Crystal record: Ag5AuInSn (I212121)

This crystal was modelled from Ag6InSn (P4/mmm; itself made from Ag3In by substitution) by replacing 16.7% of the Ag by Au in an ordered pattern.

VASP relaxed the cell in PBEsol, with PBE PAW potentials (Ag, In_d, Sn_d, Au), a 450 eV cutoff, Gaussian smearing of 0.1 eV. A copy was also relaxed with the machine-learned potential PET-MAD-S 1.6.

Computing times, on virtual CPUs of a shared server
Method | k-points | One run
PBEsol (VASP) | 5×5×5 | 3.1 min on 6 CPUs
r2SCAN+D3(BJ) (VASP) | 5×5×5 | 5.9 min on 12 CPUs
PET-MAD-S 1.6 | n/a | under 1 s on 1 CPU
One run is the wall time to compute the 16-atom cell from scratch, at fixed geometry with those k-points, plus any analysis of its bands, orbitals and charges, which differs between methods.

The density of states is a broadened average over interpolated bands, and can be 20% or more from the value at the Fermi level itself. In a related crystal, the density of states within 0.4 eV of E_F still moved on a denser k-mesh.

Property | PBEsol | PET-MAD-S 1.6
Formation energy (eV/atom) | −0.061 | −0.019
Volume per atom (Å³) | 17.99 | 18.73
Bulk modulus (GPa) | n/a | 77
Density of states within 0.4 eV of E_F (states/eV per atom) | 0.31 | n/a

It has no band gap in PBEsol.

At 0 K, PET-MAD-S 1.6 finds no imaginary vibration in a supercell of 64 atoms. Its PBEsol energy of mixing from Ag6InSn and Au6InSn in the P4/mmm structure is −16 meV/atom.

The crystal is orthorhombic, I212121 (No. 24), with a = 5.876 Å, b = 5.884 Å, c = 16.652 Å. Its sites are Au 4c (0, 1/4, 0.8736); Ag 4c (0, 1/4, 0.3743), 4c (0, 1/4, 0.6262), 4c (0, 1/4, 0.1253), 4b (1/4, 0.998, 0), 4a (0.245, 0, 1/4); In 4a (0.747, 0, 1/4); Sn 4b (1/4, 0.499, 0).